Relaxed structures: InAl3PAs3

In InAl3PAs3, every P atom was replaced by N or Sb. Each began in the structure of InAl3PAs3, and the atoms and the lattice relaxed within its symmetry.

InAl3PAs3 (R3m), relaxed in PBE (VASP):
{"group": "R3m", "cell": {"a": 4.09, "c": 80.281}, "sites": [["Al", "3a", 0, 0, 0.0002], ["Al", "3a", 0, 0, 0.3746], ["Al", "3a", 0, 0, 0.5004], ["Al", "3a", 0, 0, 0.6258], ["Al", "3a", 0, 0, 0.7489], ["Al", "3a", 0, 0, 0.8748], ["As", "3a", 0, 0, 0.0311], ["As", "3a", 0, 0, 0.2825], ["As", "3a", 0, 0, 0.4055], ["As", "3a", 0, 0, 0.5313], ["As", "3a", 0, 0, 0.6568], ["As", "3a", 0, 0, 0.7796], ["In", "3a", 0, 0, 0.1262], ["In", "3a", 0, 0, 0.2492], ["P", "3a", 0, 0, 0.1583], ["P", "3a", 0, 0, 0.9043]]}

InAl3NAs3 (Cm), unstable to distortion according to a learned potential, relaxed in PBE (VASP):
{"group": "Cm", "cell": {"a": 6.756, "b": 3.949, "c": 25.957, "beta": 94.98}, "sites": [["Al", "2a", 0.0189, 0.5, 0.4981], ["Al", "2a", 0.1204, 0.5, 0.874], ["Al", "2a", 0.1269, 0, 0.3678], ["Al", "2a", 0.2413, 0, 0.7437], ["Al", "2a", 0.3779, 0, 0.1344], ["Al", "2a", 0.4991, 0.5, 0.0042], ["As", "2a", 0.0877, 0.5, 0.778], ["As", "2a", 0.2143, 0, 0.6484], ["As", "2a", 0.224, 0.5, 0.1683], ["As", "2a", 0.3454, 0, 0.0384], ["As", "2a", 0.4668, 0.5, 0.9083], ["As", "2a", 0.4734, 0, 0.4034], ["In", "2a", 0.2597, 0.5, 0.2717], ["In", "2a", 0.3629, 0.5, 0.6002], ["N", "2a", 0.1015, 0, 0.295], ["N", "2a", 0.3297, 0.5, 0.5162]]}

InAl3SbAs3 (R3m), relaxed in PBE (VASP):
{"group": "R3m", "cell": {"a": 4.211, "c": 82.988}, "sites": [["Al", "3a", 0, 0, 0.1265], ["Al", "3a", 0, 0, 0.2536], ["Al", "3a", 0, 0, 0.3712], ["Al", "3a", 0, 0, 0.4989], ["Al", "3a", 0, 0, 0.6261], ["Al", "3a", 0, 0, 0.9986], ["As", "3a", 0, 0, 0.2239], ["As", "3a", 0, 0, 0.3412], ["As", "3a", 0, 0, 0.4689], ["As", "3a", 0, 0, 0.5961], ["As", "3a", 0, 0, 0.7136], ["As", "3a", 0, 0, 0.9686], ["In", "3a", 0, 0, 0.7456], ["In", "3a", 0, 0, 0.8786], ["Sb", "3a", 0, 0, 0.0942], ["Sb", "3a", 0, 0, 0.8443]]}
